Magnetic moments of Ba5Co17Si8 (Amm2)

The starting structure is that of Ca5Ni17Ge8 (Amm2), with Ni replaced by Co, Ca replaced by Ba, and Ge replaced by Si.

Method
VASP relaxed the atoms and the lattice in PBE, with PBE PAW potentials (Si, Co, Ba_sv_GW), a 520 eV cutoff, Gaussian smearing of 0.1 eV and 7×3×3 k-points along the computed cell's own vectors. The spins are collinear and spin–orbit coupling is left out, so no moment has an orbital part. An atom's moment is the part within a sphere round it, so the atoms' moments needn't add up to the cell's. In a test, such moments on V to Ni lay typically 0.2 to 0.4 μB from measured ordered moments. In a test, a search of spin orders like the one below ended with antiparallel spins for three in four known antiferromagnets, and with parallel ones for seven in eight ferromagnets.

Computing times, on virtual CPUs of a shared Intel Xeon server
Method | k-points | Work | Runs | Total CPU time
PBE (VASP) | 7×3×3 | 1 cell of 30 atoms, relaxed | 7 | 20 h
A total includes any relaxation, mostly from another method's geometry, and further runs for band edges, spin states, other properties or references, whose cells and meshes can differ.

The PBE formation energy is against the pure elements, each relaxed by the same method, and has no fitted corrections. In a test on known compounds, such values lay typically 0.05 eV per atom from measured enthalpies, and over 0.18 in one case of ten. It doesn't show whether the crystal is stable against other compounds.

Results
Property | Method and value
Net spin moment of the 30-atom cell | PBE gives 11.09 μB
Formation energy | PBE gives −0.176 eV/atom
Volume | PBE gives 15.80 Å³ per atom

In PBE the state given has antiparallel spins that don't cancel, and no gap or one of under 0.1 eV. Its spins started with sizes of 2.5 μB on Co. The crystal was first relaxed from a start with parallel spins, and two other patterns of signs were then tried at that geometry. The first state is the one given. The nearest other had antiparallel spins that don't cancel, with a net moment of 6.27 μB for this cell, and lay 3 meV per atom of Co above it. So small a difference leaves the true order open. The relaxation kept the symmetry of the atoms and their starting spins. Any distortions of under 0.02 Å were then averaged out.

Structure
The crystal is orthorhombic, Amm2 (No. 38), with a = 3.970 Å, b = 25.689 Å, c = 9.297 Å. These and the sites are of the conventional cell, and the computed one has 30 atoms.

Element | Site | Position | Spin moment in PBE (μB)
Si | 4d | 0, 0.0835, 0.0900 | −0.02
Si | 4d | 0, 0.2517, 0.1906 | −0.02
Si | 4e | 1/2, 0.1341, 0.4379 | −0.01
Si | 2a | 0, 0, 0.5168 | 0.00
Si | 2b | 1/2, 0, 0.7671 | −0.02
Co | 4d | 0, 0.1621, 0.2279 | 1.04
Co | 4d | 0, 0.1979, 0.4614 | 1.29
Co | 4d | 0, 0.0855, 0.3856 | −0.04
Co | 4e | 1/2, 0.4478, 0.4761 | 0.74
Co | 4e | 1/2, 0.1119, 0.1951 | 0.64
Co | 4e | 1/2, 0.2117, 0.2831 | 0.93
Co | 4e | 1/2, 0.2901, 0.0961 | 1.00
Co | 4e | 1/2, 0.4521, 0.0462 | −0.20
Co | 2a | 0, 0, 0.9456 | 1.25
Ba | 4d | 0, 0.3921, 0.2222 | −0.02
Ba | 4e | 1/2, 0.3110, 0.4546 | −0.03
Ba | 2b | 1/2, 0, 0.2532 | −0.02